Computed properties of Mg4Ge3Se5Te2 (R3m)

This crystal was modelled from Pb4Sn3Se5Te2 (R3m; itself made from PbSe by substitution) by replacing Pb by Mg, then replacing Sn by Ge.

Method
The geometry is from r2SCAN (VASP, 500 eV cutoff) under symmetry constraints. Values from PBEsol (VASP) and the machine-learned potential SevenNet-l3i5 follow a separate relaxation.

Computing times, on virtual CPUs of a shared Intel Xeon server
Method | k-points | One run
r2SCAN (VASP) | 9×9×9 | 7.1 min on 16 CPUs
PBEsol (VASP) | 9×9×9 | 2.7 min on 12 CPUs
SevenNet-l3i5 | n/a | 1 s on 1 CPU
One run is the wall time to compute the 14-atom cell from scratch, at fixed geometry with those k-points, plus any analysis of its bands, orbitals and charges, which differs between methods.

Spin-orbit coupling is left out of the properties listed below, though the crystal holds Te.

Structure
The crystal is trigonal (R3m). Its primitive cell in extended XYZ format, in Å:
14
Lattice="-4.0157 0 0 2.0079 -3.4777 0 2.0079 1.1592 22.89" pbc="T T T"
Se 2.008 -1.159 21.1
Se 0 -2.318 18.034
Se 0 0 14.737
Se 2.008 -1.159 11.693
Se 0 0 4.793
Ge 2.008 -1.159 16.39
Ge 0 0 10.035
Ge -2.008 -1.159 6.445
Te 0 -2.318 8.243
Te -2.008 -1.159 1.518
Mg 0 -2.318 22.641
Mg 0 0 19.553
Mg 0 -2.318 13.213
Mg 0 -2.318 3.281

Stability
At 0 K, SevenNet-l3i5 finds it unstable, with imaginary vibration at the zone centre (down to 44i cm⁻¹).

Properties
Band gap (eV): r2SCAN gives 0.78, PBEsol gives 0.60
Formation energy (eV/atom): r2SCAN gives −0.758, PBEsol gives −0.700, SevenNet-l3i5 gives −0.659
Volume per atom (Å³): r2SCAN gives 22.83, PBEsol gives 22.37, SevenNet-l3i5 gives 23.36
Harmonic-mean electron mass (m_e): r2SCAN gives 0.256, PBEsol gives 0.231
Harmonic-mean hole mass (m_e): r2SCAN gives 0.64, PBEsol gives 0.95

In r2SCAN the gap is indirect; the valence edge is mainly Se p and Ge s; the conduction edge is mainly Ge p and Mg s.